Relaxed structures: GaAl5PAs5

In GaAl5PAs5, one P atom in 4 was replaced by Si, Ge or Sb. All runs used one cell of 48 atoms, in which the atoms and the lattice relaxed.

GaAl5PAs5 (Pmm2), relaxed in r2SCAN+rVV10:
{"group": "Pmm2", "cell": {"a": 3.979, "b": 3.981, "c": 16.877}, "sites": [["Al", "1a", 0, 0, 0.3344], ["Al", "1a", 0, 0, 0.9968], ["Al", "1d", 0.5, 0.5, 0.1656], ["Al", "1d", 0.5, 0.5, 0.5032], ["Al", "1d", 0.5, 0.5, 0.8283], ["As", "1b", 0, 0.5, 0.2501], ["As", "1b", 0, 0.5, 0.5872], ["As", "1b", 0, 0.5, 0.9126], ["As", "1c", 0.5, 0, 0.0813], ["As", "1c", 0.5, 0, 0.4189], ["Ga", "1a", 0, 0, 0.6714], ["P", "1c", 0.5, 0, 0.7501]]}

GaAl5PAs5 (Pmm2), relaxed in r2SCAN0:
{"group": "Pmm2", "cell": {"a": 3.972, "b": 3.973, "c": 16.864}, "sites": [["Al", "1a", 0, 0, 0.0031], ["Al", "1a", 0, 0, 0.6656], ["Al", "1d", 0.5, 0.5, 0.1715], ["Al", "1d", 0.5, 0.5, 0.4968], ["Al", "1d", 0.5, 0.5, 0.8343], ["As", "1b", 0, 0.5, 0.5812], ["As", "1b", 0, 0.5, 0.9187], ["As", "1c", 0.5, 0, 0.0873], ["As", "1c", 0.5, 0, 0.4128], ["As", "1c", 0.5, 0, 0.7499], ["Ga", "1a", 0, 0, 0.3287], ["P", "1b", 0, 0.5, 0.2499]]}

GaAl5PAs5 (Pmm2), relaxed in HSE06:
{"group": "Pmm2", "cell": {"a": 3.993, "b": 3.993, "c": 16.943}, "sites": [["Al", "1b", 0, 0.5, 0.3343], ["Al", "1b", 0, 0.5, 0.9969], ["Al", "1c", 0.5, 0, 0.1656], ["Al", "1c", 0.5, 0, 0.503], ["Al", "1c", 0.5, 0, 0.8285], ["As", "1a", 0, 0, 0.25], ["As", "1a", 0, 0, 0.587], ["As", "1a", 0, 0, 0.9127], ["As", "1d", 0.5, 0.5, 0.0813], ["As", "1d", 0.5, 0.5, 0.4187], ["Ga", "1b", 0, 0.5, 0.6715], ["P", "1d", 0.5, 0.5, 0.7504]]}

Si substituting for P in GaAl5PAs5 (Pmm2), 1 in 4, relaxed in r2SCAN:
{"group": "Fmm2", "cell": {"a": 7.964, "b": 16.004, "c": 33.982}, "sites": [["Al", "8b", 0.25, 0.25, 0.1242], ["Al", "8b", 0.25, 0.25, 0.2916], ["Al", "8b", 0.25, 0.25, 0.4612], ["Al", "8c", 0, 0.1243, 0.2079], ["Al", "8c", 0, 0.1247, 0.7078], ["Al", "8c", 0, 0.1253, 0.8764], ["Al", "8c", 0, 0.1263, 0.3757], ["Al", "8d", 0.2464, 0, 0.4592], ["Al", "8d", 0.2497, 0, 0.7923], ["Al", "8d", 0.2499, 0, 0.1231], ["As", "4a", 0, 0, 0.1656], ["As", "4a", 0, 0, 0.3345], ["As", "4a", 0, 0, 0.6656], ["As", "4a", 0, 0, 0.8346], ["As", "8c", 0, 0.2493, 0.8336], ["As", "8c", 0, 0.2495, 0.1664], ["As", "16e", 0.2485, 0.1262, 0.4182], ["As", "16e", 0.2497, 0.1261, 0.5822], ["As", "16e", 0.25, 0.1245, 0.75], ["Ga", "8c", 0, 0.1247, 0.5395], ["Ga", "8c", 0, 0.1254, 0.0389], ["P", "4a", 0, 0, 0.5005], ["P", "8c", 0, 0.2487, 0.5005], ["Si", "4a", 0, 0, 0.0008]]}

Si substituting for P in GaAl5PAs5 (Pmm2), 1 in 4, relaxed in PBEsol:
{"group": "Fmm2", "cell": {"a": 7.955, "b": 15.99, "c": 33.95}, "sites": [["Al", "8b", 0.25, 0.25, 0.1258], ["Al", "8b", 0.25, 0.25, 0.2886], ["Al", "8b", 0.25, 0.25, 0.4585], ["Al", "8c", 0, 0.1241, 0.5421], ["Al", "8c", 0, 0.1246, 0.0423], ["Al", "8c", 0, 0.1254, 0.8734], ["Al", "8c", 0, 0.1265, 0.3743], ["Al", "8d", 0.2464, 0, 0.2906], ["Al", "8d", 0.2496, 0, 0.9576], ["Al", "8d", 0.2499, 0, 0.6271], ["As", "4a", 0, 0, 0.0846], ["As", "4a", 0, 0, 0.4154], ["As", "4a", 0, 0, 0.5846], ["As", "4a", 0, 0, 0.9152], ["As", "8c", 0, 0.2491, 0.9164], ["As", "8c", 0, 0.2495, 0.5836], ["As", "16e", 0.2482, 0.1262, 0.3316], ["As", "16e", 0.2498, 0.1262, 0.1681], ["As", "16e", 0.2499, 0.1244, 0], ["Ga", "8c", 0, 0.1246, 0.2106], ["Ga", "8c", 0, 0.1255, 0.7112], ["P", "4a", 0, 0, 0.2495], ["P", "8c", 0, 0.2486, 0.2494], ["Si", "4a", 0, 0, 0.7492]]}

Si substituting for P in GaAl5PAs5 (Pmm2), 1 in 4, relaxed in r2SCAN+rVV10:
{"group": "Fmm2", "cell": {"a": 7.943, "b": 15.966, "c": 33.902}, "sites": [["Al", "8b", 0.25, 0.25, 0.0416], ["Al", "8b", 0.25, 0.25, 0.2113], ["Al", "8b", 0.25, 0.25, 0.3742], ["Al", "8c", 0, 0.1242, 0.4579], ["Al", "8c", 0, 0.1247, 0.9578], ["Al", "8c", 0, 0.1253, 0.1264], ["Al", "8c", 0, 0.1264, 0.6257], ["Al", "8d", 0.2464, 0, 0.7092], ["Al", "8d", 0.2497, 0, 0.0423], ["Al", "8d", 0.2498, 0, 0.373], ["As", "4a", 0, 0, 0.0847], ["As", "4a", 0, 0, 0.4155], ["As", "4a", 0, 0, 0.5845], ["As", "4a", 0, 0, 0.9155], ["As", "8c", 0, 0.2492, 0.0836], ["As", "8c", 0, 0.2495, 0.4164], ["As", "16e", 0.2484, 0.1262, 0.6682], ["As", "16e", 0.2497, 0.1261, 0.8321], ["As", "16e", 0.2499, 0.1245, 0], ["Ga", "8c", 0, 0.1247, 0.7895], ["Ga", "8c", 0, 0.1255, 0.289], ["P", "4a", 0, 0, 0.7505], ["P", "8c", 0, 0.2486, 0.7505], ["Si", "4a", 0, 0, 0.2509]]}

Si substituting for P in GaAl5PAs5 (Pmm2), 1 in 4, relaxed in HSE06:
{"group": "Fmm2", "cell": {"a": 7.974, "b": 16.013, "c": 34.023}, "sites": [["Al", "8b", 0.25, 0.25, 0.1243], ["Al", "8b", 0.25, 0.25, 0.2916], ["Al", "8b", 0.25, 0.25, 0.4612], ["Al", "8c", 0, 0.1243, 0.208], ["Al", "8c", 0, 0.1247, 0.7078], ["Al", "8c", 0, 0.1253, 0.8764], ["Al", "8c", 0, 0.1263, 0.3757], ["Al", "8d", 0.246, 0, 0.4592], ["Al", "8d", 0.2498, 0, 0.7923], ["Al", "8d", 0.2498, 0, 0.1232], ["As", "4a", 0, 0, 0.1656], ["As", "4a", 0, 0, 0.3344], ["As", "4a", 0, 0, 0.6656], ["As", "4a", 0, 0, 0.8346], ["As", "8c", 0, 0.2492, 0.8336], ["As", "8c", 0, 0.2496, 0.1664], ["As", "16e", 0.2485, 0.1262, 0.4182], ["As", "16e", 0.2497, 0.126, 0.5822], ["As", "16e", 0.2499, 0.1245, 0.75], ["Ga", "8c", 0, 0.1247, 0.5395], ["Ga", "8c", 0, 0.1259, 0.039], ["P", "4a", 0, 0, 0.5004], ["P", "8c", 0, 0.2485, 0.5003], ["Si", "4a", 0, 0, 0.0008]]}

Ge substituting for P in GaAl5PAs5 (Pmm2), 1 in 4, relaxed in r2SCAN:
{"group": "Fmm2", "cell": {"a": 7.967, "b": 16.014, "c": 33.997}, "sites": [["Al", "8b", 0.25, 0.25, 0.1244], ["Al", "8b", 0.25, 0.25, 0.2915], ["Al", "8b", 0.25, 0.25, 0.4612], ["Al", "8c", 0, 0.1242, 0.208], ["Al", "8c", 0, 0.1247, 0.7078], ["Al", "8c", 0, 0.1253, 0.8763], ["Al", "8c", 0, 0.1266, 0.3755], ["Al", "8d", 0.2443, 0, 0.4587], ["Al", "8d", 0.2497, 0, 0.7923], ["Al", "8d", 0.2498, 0, 0.1232], ["As", "4a", 0, 0, 0.1656], ["As", "4a", 0, 0, 0.3344], ["As", "4a", 0, 0, 0.6656], ["As", "4a", 0, 0, 0.8346], ["As", "8c", 0, 0.2491, 0.8335], ["As", "8c", 0, 0.2494, 0.1666], ["As", "16e", 0.2483, 0.1264, 0.418], ["As", "16e", 0.2492, 0.1262, 0.5823], ["As", "16e", 0.2499, 0.1244, 0.75], ["Ga", "8c", 0, 0.1247, 0.5396], ["Ga", "8c", 0, 0.1268, 0.0395], ["Ge", "4a", 0, 0, 0.0007], ["P", "4a", 0, 0, 0.5005], ["P", "8c", 0, 0.2483, 0.5004]]}

Ge substituting for P in GaAl5PAs5 (Pmm2), 1 in 4, relaxed in PBEsol:
{"group": "Fmm2", "cell": {"a": 7.958, "b": 16.001, "c": 33.966}, "sites": [["Al", "8b", 0.25, 0.25, 0.1256], ["Al", "8b", 0.25, 0.25, 0.2886], ["Al", "8b", 0.25, 0.25, 0.4586], ["Al", "8c", 0, 0.124, 0.5421], ["Al", "8c", 0, 0.1246, 0.0423], ["Al", "8c", 0, 0.1253, 0.8735], ["Al", "8c", 0, 0.1268, 0.3745], ["Al", "8d", 0.244, 0, 0.2912], ["Al", "8d", 0.2496, 0, 0.9576], ["Al", "8d", 0.2498, 0, 0.627], ["As", "4a", 0, 0, 0.0845], ["As", "4a", 0, 0, 0.4154], ["As", "4a", 0, 0, 0.5846], ["As", "4a", 0, 0, 0.9152], ["As", "8c", 0, 0.2489, 0.9165], ["As", "8c", 0, 0.2493, 0.5834], ["As", "16e", 0.248, 0.1265, 0.3318], ["As", "16e", 0.2492, 0.1263, 0.1679], ["As", "16e", 0.2499, 0.1243, 0], ["Ga", "8c", 0, 0.1246, 0.2106], ["Ga", "8c", 0, 0.127, 0.7106], ["Ge", "4a", 0, 0, 0.7493], ["P", "4a", 0, 0, 0.2494], ["P", "8c", 0, 0.2482, 0.2494]]}

Ge substituting for P in GaAl5PAs5 (Pmm2), 1 in 4, relaxed in r2SCAN+rVV10:
{"group": "Fmm2", "cell": {"a": 7.946, "b": 15.975, "c": 33.915}, "sites": [["Al", "8b", 0.25, 0.25, 0.1244], ["Al", "8b", 0.25, 0.25, 0.2915], ["Al", "8b", 0.25, 0.25, 0.4613], ["Al", "8c", 0, 0.1241, 0.208], ["Al", "8c", 0, 0.1246, 0.7078], ["Al", "8c", 0, 0.1253, 0.8763], ["Al", "8c", 0, 0.1266, 0.3755], ["Al", "8d", 0.2444, 0, 0.4588], ["Al", "8d", 0.2497, 0, 0.7923], ["Al", "8d", 0.2498, 0, 0.1231], ["As", "4a", 0, 0, 0.1655], ["As", "4a", 0, 0, 0.3345], ["As", "4a", 0, 0, 0.6655], ["As", "4a", 0, 0, 0.8346], ["As", "8c", 0, 0.2491, 0.8335], ["As", "8c", 0, 0.2494, 0.1666], ["As", "16e", 0.2482, 0.1265, 0.4181], ["As", "16e", 0.2492, 0.1262, 0.5823], ["As", "16e", 0.2499, 0.1244, 0.75], ["Ga", "8c", 0, 0.1246, 0.5396], ["Ga", "8c", 0, 0.1269, 0.0395], ["Ge", "4a", 0, 0, 0.0008], ["P", "4a", 0, 0, 0.5006], ["P", "8c", 0, 0.2483, 0.5005]]}

Ge substituting for P in GaAl5PAs5 (Pmm2), 1 in 4, relaxed in HSE06:
{"group": "Fmm2", "cell": {"a": 7.98, "b": 16.029, "c": 34.022}, "sites": [["Al", "8b", 0.25, 0.25, 0.1245], ["Al", "8b", 0.25, 0.25, 0.2915], ["Al", "8b", 0.25, 0.25, 0.4612], ["Al", "8c", 0, 0.1242, 0.208], ["Al", "8c", 0, 0.1246, 0.7078], ["Al", "8c", 0, 0.1252, 0.8763], ["Al", "8c", 0, 0.1266, 0.3755], ["Al", "8d", 0.2432, 0, 0.4587], ["Al", "8d", 0.2497, 0, 0.1233], ["Al", "8d", 0.2498, 0, 0.7923], ["As", "4a", 0, 0, 0.1656], ["As", "4a", 0, 0, 0.3344], ["As", "4a", 0, 0, 0.6656], ["As", "4a", 0, 0, 0.8345], ["As", "8c", 0, 0.249, 0.8335], ["As", "8c", 0, 0.2495, 0.1665], ["As", "16e", 0.2483, 0.1264, 0.418], ["As", "16e", 0.2493, 0.1261, 0.5823], ["As", "16e", 0.2499, 0.1244, 0.75], ["Ga", "8c", 0, 0.1247, 0.5396], ["Ga", "8c", 0, 0.1276, 0.0396], ["Ge", "4a", 0, 0, 0.0008], ["P", "4a", 0, 0, 0.5005], ["P", "8c", 0, 0.248, 0.5003]]}

Sb substituting for P in GaAl5PAs5 (Pmm2), 1 in 4, relaxed in r2SCAN:
{"group": "Fmm2", "cell": {"a": 8.025, "b": 16.038, "c": 33.984}, "sites": [["Al", "8b", 0.25, 0.25, 0.1255], ["Al", "8b", 0.25, 0.25, 0.2912], ["Al", "8b", 0.25, 0.25, 0.4608], ["Al", "8c", 0, 0.1238, 0.2083], ["Al", "8c", 0, 0.1245, 0.708], ["Al", "8c", 0, 0.1251, 0.8761], ["Al", "8c", 0, 0.1276, 0.3747], ["Al", "8d", 0.2324, 0, 0.457], ["Al", "8d", 0.2495, 0, 0.1237], ["Al", "8d", 0.2499, 0, 0.7923], ["As", "4a", 0, 0, 0.1657], ["As", "4a", 0, 0, 0.3342], ["As", "4a", 0, 0, 0.6656], ["As", "4a", 0, 0, 0.8344], ["As", "8c", 0, 0.2483, 0.8328], ["As", "8c", 0, 0.249, 0.1671], ["As", "16e", 0.2466, 0.1268, 0.583], ["As", "16e", 0.2469, 0.1272, 0.4172], ["As", "16e", 0.2498, 0.1242, 0.75], ["Ga", "8c", 0, 0.1243, 0.5394], ["Ga", "8c", 0, 0.1346, 0.0428], ["P", "4a", 0, 0, 0.5], ["P", "8c", 0, 0.2473, 0.5001], ["Sb", "4a", 0, 0, 0]]}

Sb substituting for P in GaAl5PAs5 (Pmm2), 1 in 4, relaxed in PBEsol:
{"group": "Fmm2", "cell": {"a": 8.019, "b": 16.022, "c": 33.942}, "sites": [["Al", "8b", 0.25, 0.25, 0.0411], ["Al", "8b", 0.25, 0.25, 0.2111], ["Al", "8b", 0.25, 0.25, 0.3754], ["Al", "8c", 0, 0.1236, 0.4583], ["Al", "8c", 0, 0.1244, 0.958], ["Al", "8c", 0, 0.1251, 0.1263], ["Al", "8c", 0, 0.1279, 0.6247], ["Al", "8d", 0.2318, 0, 0.707], ["Al", "8d", 0.2495, 0, 0.3735], ["Al", "8d", 0.2498, 0, 0.0425], ["As", "4a", 0, 0, 0.0845], ["As", "4a", 0, 0, 0.4155], ["As", "4a", 0, 0, 0.5843], ["As", "4a", 0, 0, 0.9154], ["As", "8c", 0, 0.2481, 0.0828], ["As", "8c", 0, 0.2489, 0.4171], ["As", "16e", 0.2464, 0.1269, 0.8328], ["As", "16e", 0.2468, 0.1274, 0.6673], ["As", "16e", 0.2498, 0.124, 0.9999], ["Ga", "8c", 0, 0.1243, 0.7893], ["Ga", "8c", 0, 0.1347, 0.2928], ["P", "4a", 0, 0, 0.7501], ["P", "8c", 0, 0.2474, 0.7501], ["Sb", "4a", 0, 0, 0.25]]}

Sb substituting for P in GaAl5PAs5 (Pmm2), 1 in 4, relaxed in r2SCAN+rVV10:
{"group": "Fmm2", "cell": {"a": 8.005, "b": 15.998, "c": 33.898}, "sites": [["Al", "8b", 0.25, 0.25, 0.1255], ["Al", "8b", 0.25, 0.25, 0.2912], ["Al", "8b", 0.25, 0.25, 0.4609], ["Al", "8c", 0, 0.1237, 0.2083], ["Al", "8c", 0, 0.1245, 0.708], ["Al", "8c", 0, 0.1251, 0.8761], ["Al", "8c", 0, 0.1277, 0.3747], ["Al", "8d", 0.2323, 0, 0.457], ["Al", "8d", 0.2495, 0, 0.1236], ["Al", "8d", 0.2498, 0, 0.7924], ["As", "4a", 0, 0, 0.1656], ["As", "4a", 0, 0, 0.3342], ["As", "4a", 0, 0, 0.6655], ["As", "4a", 0, 0, 0.8344], ["As", "8c", 0, 0.2483, 0.8328], ["As", "8c", 0, 0.249, 0.1671], ["As", "16e", 0.2465, 0.1268, 0.5829], ["As", "16e", 0.2469, 0.1272, 0.4172], ["As", "16e", 0.2498, 0.1241, 0.7499], ["Ga", "8c", 0, 0.1243, 0.5394], ["Ga", "8c", 0, 0.1347, 0.0429], ["P", "4a", 0, 0, 0.5001], ["P", "8c", 0, 0.2473, 0.5001], ["Sb", "4a", 0, 0, 0.0001]]}

Sb substituting for P in GaAl5PAs5 (Pmm2), 1 in 4, relaxed in r2SCAN0:
{"group": "Fmm2", "cell": {"a": 7.985, "b": 15.972, "c": 33.874}, "sites": [["Al", "8b", 0.25, 0.25, 0.1254], ["Al", "8b", 0.25, 0.25, 0.2912], ["Al", "8b", 0.25, 0.25, 0.4608], ["Al", "8c", 0, 0.1238, 0.2083], ["Al", "8c", 0, 0.1245, 0.708], ["Al", "8c", 0, 0.1251, 0.8761], ["Al", "8c", 0, 0.1276, 0.3747], ["Al", "8d", 0.2326, 0, 0.457], ["Al", "8d", 0.2495, 0, 0.1237], ["Al", "8d", 0.2499, 0, 0.7923], ["As", "4a", 0, 0, 0.1657], ["As", "4a", 0, 0, 0.3342], ["As", "4a", 0, 0, 0.6656], ["As", "4a", 0, 0, 0.8344], ["As", "8c", 0, 0.2483, 0.8329], ["As", "8c", 0, 0.2491, 0.1671], ["As", "16e", 0.2466, 0.1268, 0.5829], ["As", "16e", 0.247, 0.1272, 0.4172], ["As", "16e", 0.2499, 0.1242, 0.75], ["Ga", "8c", 0, 0.1243, 0.5395], ["Ga", "8c", 0, 0.1345, 0.0428], ["P", "4a", 0, 0, 0.5], ["P", "8c", 0, 0.2473, 0.5001], ["Sb", "4a", 0, 0, 0.0001]]}

Sb substituting for P in GaAl5PAs5 (Pmm2), 1 in 4, relaxed in HSE06:
{"group": "Fmm2", "cell": {"a": 8.028, "b": 16.052, "c": 34.032}, "sites": [["Al", "8b", 0.25, 0.25, 0.1255], ["Al", "8b", 0.25, 0.25, 0.2912], ["Al", "8b", 0.25, 0.25, 0.4608], ["Al", "8c", 0, 0.1238, 0.2084], ["Al", "8c", 0, 0.1245, 0.7081], ["Al", "8c", 0, 0.1251, 0.8761], ["Al", "8c", 0, 0.1276, 0.3747], ["Al", "8d", 0.2324, 0, 0.457], ["Al", "8d", 0.2495, 0, 0.1238], ["Al", "8d", 0.2499, 0, 0.7924], ["As", "4a", 0, 0, 0.1657], ["As", "4a", 0, 0, 0.3342], ["As", "4a", 0, 0, 0.6657], ["As", "4a", 0, 0, 0.8344], ["As", "8c", 0, 0.2483, 0.8329], ["As", "8c", 0, 0.249, 0.1671], ["As", "16e", 0.2466, 0.1268, 0.583], ["As", "16e", 0.2469, 0.1272, 0.4171], ["As", "16e", 0.2498, 0.1242, 0.75], ["Ga", "8c", 0, 0.1243, 0.5394], ["Ga", "8c", 0, 0.1346, 0.0428], ["P", "4a", 0, 0, 0.4999], ["P", "8c", 0, 0.2474, 0.4999], ["Sb", "4a", 0, 0, 0.9999]]}
